Computed properties of InGa2Y3N6 (Amm2)

This crystal was built from InGa2Al3N6 (Amm2; itself made from AlN by substitution) by replacing Al by Y.

How was it computed?
We optimised the atoms and lattice with plane-wave r2SCAN in VASP, keeping the symmetry. For comparison we relaxed it with PBEsol (VASP) and the machine-learned potential PET-OMat-S.

Computing times, on virtual CPUs of a shared Intel Xeon server
Method | k-points | One run
r2SCAN (VASP) | 10×7×10 | 4.9 min on 8 CPUs
PBEsol (VASP) | 10×7×10 | 3.5 min on 6 CPUs
r2SCAN-L (VASP) | 10×7×10 | 6.2 min on 6 CPUs
PET-OMat-S | n/a | under 1 s on 1 CPU
One run is the wall time to compute the 12-atom cell from scratch, at fixed geometry with those k-points, plus any analysis of its bands, orbitals and charges, which differs between methods.

A machine-learned potential finds that this structure, once disturbed, distorts and gains at least 31 meV per atom.

Where are the atoms?
data_InGa2Y3N6
_symmetry_space_group_name_H-M 'Amm2'
_symmetry_Int_Tables_number 38
_cell_length_a 4.753
_cell_length_b 3.802
_cell_length_c 19.855
_cell_angle_alpha 90
_cell_angle_beta 90
_cell_angle_gamma 90
loop_
_atom_site_label
_atom_site_fract_x
_atom_site_fract_y
_atom_site_fract_z
N1 0 0 0.4446
N2 0.5 0 0.8904
N3 0 0 0.7874
N4 0.5 0 0.2218
N5 0 0 0.1015
N6 0.5 0 0.5547
Y1 0.5 0 0.4448
Y2 0.5 0 0.7808
Y3 0.5 0 0.1087
Ga1 0 0 0.8914
Ga2 0 0 0.5509
In1 0 0 0.2229

What is known of its stability?
At 0 K, PET-OMat-S finds it unstable, with imaginary vibration at the zone centre (down to 248i cm⁻¹).

What does the calculation predict?
Formation energy (eV/atom): r2SCAN gives −0.924, PBEsol gives −0.835, PET-OMat-S gives −0.775
Volume per atom (Å³): r2SCAN gives 14.95, PBEsol gives 14.72, PET-OMat-S gives 15.25

It has no band gap in r2SCAN.